MnZn5O6 (Cm)

This crystal was derived from CoZn5O6 (Cm; itself made from ZnO by substitution) by replacing Co by Mn.

How was it computed?
The DFT code relaxed the cell in PBE, with the DFT code's soft PAW datasets, plane waves to 420 eV, Gaussian smearing of 0.1 eV. A copy was also relaxed with the machine-learned potential MACE-MPA-0.

Computing times, on virtual CPUs of a shared Intel Xeon (Granite Rapids) server
Method | k-points | One run
PBE | 10×10×4 | 1.8 min on 12 CPUs
r2SCAN | 10×10×4 | 69 s on 12 CPUs
HSE06 | 5×5×2 | 2.8 min on 8 CPUs
MACE-MPA-0 | n/a | under 1 s on 1 CPU
One run is the wall time to compute the 12-atom cell from scratch, at fixed geometry with those k-points, plus any analysis of its bands, orbitals and charges, which differs between methods.

PBE often misses the gap of magnetic compounds like this one. The formation energy's elemental references include antiferromagnetic fcc Mn. Bulk MnZn5O6 was computed with parallel spins. At its relaxed geometry under PBE, one antiparallel start ends about 95 meV per magnetic atom lower, so the moment, gap and stability given are not the ground state's.

Where are the atoms?
{"space_group": "Cm (No. 8)", "abc_angstrom": [12.09, 3.294, 7.804], "angles": [90, 104.8, 90], "sites": [["O", "2a", 0.4056, 0, 0.9266], ["O", "2a", 0.6786, 0, 0.9825], ["O", "2a", 0.0712, 0, 0.2629], ["O", "2a", 0.3498, 0, 0.3223], ["O", "2a", 0.7379, 0, 0.5967], ["O", "2a", 0.0161, 0, 0.6505], ["Mn", "2a", 0.278, 0, 0.0553], ["Zn", "2a", 0.5546, 0, 0.1117], ["Zn", "2a", 0.9456, 0, 0.3898], ["Zn", "2a", 0.2224, 0, 0.4462], ["Zn", "2a", 0.6106, 0, 0.7198], ["Zn", "2a", 0.8902, 0, 0.775]]}

What does the calculation predict?
Formation energy (eV/atom): PBE gives −1.396
Spin moment per atom (μB): PBE gives 0.41
Volume per atom (Å³): PBE gives 12.52, MACE-MPA-0 gives 12.70
Bulk modulus (GPa): MACE-MPA-0 gives 127

It has no band gap in PBE, and the states at the Fermi level are mainly Mn d and O p.

What is known of its stability?
At 0 K, MACE-MPA-0 finds no imaginary vibration in a supercell of 24 atoms.